Relaxed structures: PbSn

Biaxial strain was applied to PbSn in the (10-10) plane. Positive strain is tensile. Indices refer to the conventional cell of the ordered crystal (R-3m). On the cubic axes of the simpler crystal in which Sn and Pb aren't told apart, (10-10) is of the type {211}. The atoms and the rest of the lattice relaxed, so that the only stress is the imposed one.

PbSn (R-3m), -3% biaxial strain in the (10-10) plane, relaxed in PBE:
{"group": "C2/m", "cell": {"a": 6.334, "b": 3.37, "c": 6.098, "beta": 113.75}, "sites": [["Pb", "2d", 0, 0.5, 0.5], ["Sn", "2a", 0, 0, 0]]}

PbSn (R-3m), -1.5% biaxial strain in the (10-10) plane, relaxed in PBE:
{"group": "C2/m", "cell": {"a": 6.215, "b": 3.422, "c": 6.148, "beta": 112.74}, "sites": [["Pb", "2d", 0, 0.5, 0.5], ["Sn", "2a", 0, 0, 0]]}

PbSn (R-3m), +1.5% biaxial strain in the (10-10) plane, relaxed in PBE:
{"group": "C2/m", "cell": {"a": 5.876, "b": 3.526, "c": 6.085, "beta": 106.16}, "sites": [["Pb", "2d", 0, 0.5, 0.5], ["Sn", "2a", 0, 0, 0]]}

PbSn (R-3m), +3% biaxial strain in the (10-10) plane, relaxed in PBE:
{"group": "C2/m", "cell": {"a": 5.788, "b": 3.578, "c": 6.11, "beta": 104.18}, "sites": [["Pb", "2d", 0, 0.5, 0.5], ["Sn", "2a", 0, 0, 0]]}

PbSn (R-3m), +3% biaxial strain in the (10-10) plane, other dimensions held, relaxed in PBE:
{"group": "C2/m", "cell": {"a": 6.017, "b": 3.578, "c": 6.265, "beta": 108.67}, "sites": [["Pb", "2d", 0, 0.5, 0.5], ["Sn", "2a", 0, 0, 0]]}
